Relaxed structures: RuFe2Ni

In RuFe2Ni, a fraction x of the Ru atoms was replaced by Ir. Every composition used one cell of 12 atoms with 3 of these sites, and the atoms and the lattice relaxed.

IrFe2Ni (P4/mmm), spin-polarized, relaxed in PBEsol:
{"group": "P4/mmm", "cell": {"a": 2.988, "c": 5.367}, "sites": [["Fe", "2g", 0, 0, 0.2289], ["Ir", "1d", 0.5, 0.5, 0.5], ["Ni", "1c", 0.5, 0.5, 0]]}
